Mg6SbAs3 (Cm)

Mg6SbAs3 was built from Mg3Sb2 (P-3m1) by replacing 75% of the Sb by As in an ordered pattern.

Structure relaxed by PBE in the program VASP. Relaxed separately: the machine-learned potential PET-MAD-S 1.6 and r2SCAN (VASP).

Computing times, on virtual CPUs of a shared server
Method | k-points | One run
PBE (VASP) | 6×6×6 | 2.4 min on 1 CPU
r2SCAN (VASP) | 6×6×6 | 2.9 min on 2 CPUs
PET-MAD-S 1.6 | n/a | under 1 s on 1 CPU
One run is the wall time to compute the 10-atom cell from scratch, at fixed geometry with those k-points, plus any analysis of its bands, orbitals and charges, which differs between methods.

data_Mg6SbAs3
_symmetry_space_group_name_H-M 'Cm'
_symmetry_Int_Tables_number 8
_cell_length_a 15.643
_cell_length_b 4.318
_cell_length_c 7.699
_cell_angle_alpha 90
_cell_angle_beta 117.96
_cell_angle_gamma 90
loop_
_atom_site_label
_atom_site_fract_x
_atom_site_fract_y
_atom_site_fract_z
Mg1 0.0029 0 0.0431
Mg2 0.4967 0 0.4856
Mg3 0.1824 0 0.835
Mg4 0.6855 0 0.3588
Mg5 0.817 0 0.1511
Mg6 0.3309 0 0.6574
As1 0.3807 0 0.041
As2 0.8814 0 0.5315
Sb1 0.6039 0 0.9412
As3 0.1186 0 0.4552

Property | PBE | PET-MAD-S 1.6 | r2SCAN
Band gap (eV) | 0.60 | n/a | 1.13
Formation energy (eV/atom) | −0.535 | −0.681 | n/a
Volume per atom (Å³) | 22.97 | 22.60 | 22.49
Bulk modulus (GPa) | 41 | 48 | n/a
Harmonic-mean hole mass (m_e) | 0.14 | n/a | n/a
Shear modulus (GPa) | 15 | 23 | n/a
Debye temperature from elasticity (K) | 239 | 298 | n/a

In PBE the valence edge is mainly As p and Sb p; the conduction edge is mainly Mg s. Local-orbital PBE+D3(BJ) in the program CP2K has no result, as it failed a test of convergence.

At 0 K, PBE finds no imaginary vibration at the zone centre. Its PBE energy of mixing from Mg3Sb2 and Mg3As2 in the P-3m1 structure is +16 meV/atom.